Relaxed structures: W3MoO12

In W3MoO12, every Mo atom was replaced by Cr or Re. Each began in the structure of W3MoO12, and the atoms and the lattice relaxed within its symmetry.

W3CrO12 (R-3), held on the lattice of W3MoO12, relaxed in PBE (VASP) (doubtful):
{"group": "R-3", "cell": {"a": 10.834, "c": 6.634}, "sites": [["Cr", "3b", 0, 0, 0.5], ["O", "18f", 0, 0.75, 0.0001], ["O", "18f", 0.0815, 0.9184, 0.6631], ["W", "9d", 0, 0.5, 0.5]]}
